Relaxed structures: Zn3PbSn2P6

In Zn3PbSn2P6, one P atom in 12 (site 2 of 3) was replaced by S or Se. All runs used one cell of 24 atoms, in which the atoms and the lattice relaxed.

S substituting for P (site 2 of 3) in Zn3PbSn2P6 (P-4m2), 1 in 12, relaxed in PBE (VASP):
24
Lattice="-4.1208 0 -4.0816 4.1208 0 -4.0816 0 -17.0954 4.0816" pbc="T T T"
S 0 -4.297 -6.122
Zn 0 -17.07 -4.081
Zn 0 -11.467 -4.083
P -2.06 -6.876 -4.082
P 2.06 -6.876 -4.082
P -2.06 -1.252 -4.082
P 2.06 -1.252 -4.082
Zn 0 -5.711 -4.039
P 0 -15.817 -2.041
Sn -2.061 -14.274 -2.041
Sn 2.061 -14.274 -2.041
P 0 -10.224 -2.041
Pb -2.057 -8.571 -2.041
Pb 2.057 -8.571 -2.041
P 0 -4.374 -2.041
Sn -1.998 -2.792 -2.041
Sn 1.998 -2.792 -2.041
Zn 0 -17.07 -0.001
P -2.06 -12.731 0
P 2.06 -12.731 0
Zn 0 -11.467 0.001
Zn 0 -5.711 -0.043
P 0 -15.818 2.041
P 0 -10.22 2.041

Se substituting for P (site 2 of 3) in Zn3PbSn2P6 (P-4m2), 1 in 12, relaxed in PBE (VASP):
24
Lattice="-4.1325 0 -4.0966 4.1325 0 -4.0966 0 -17.1848 4.0966" pbc="T T T"
Se 0 -4.357 -6.145
Zn 0 -17.123 -4.085
Zn 0 -11.538 -4.088
P -2.066 -6.954 -4.097
P 2.066 -6.954 -4.097
P -2.066 -1.212 -4.097
P 2.066 -1.212 -4.097
Zn 0 -5.801 -3.975
P 0 -15.868 -2.048
Sn -2.072 -14.337 -2.048
Sn 2.072 -14.337 -2.048
P 0 -10.283 -2.048
Pb -2.081 -8.651 -2.048
Pb 2.081 -8.651 -2.048
P 0 -4.372 -2.048
Sn -1.97 -2.747 -2.048
Sn 1.97 -2.747 -2.048
Zn 0 -5.801 -0.121
Zn 0 -17.123 -0.011
P -2.066 -12.798 0
P 2.066 -12.798 0
Zn 0 -11.538 -0.009
P 0 -15.887 2.048
P 0 -10.312 2.048
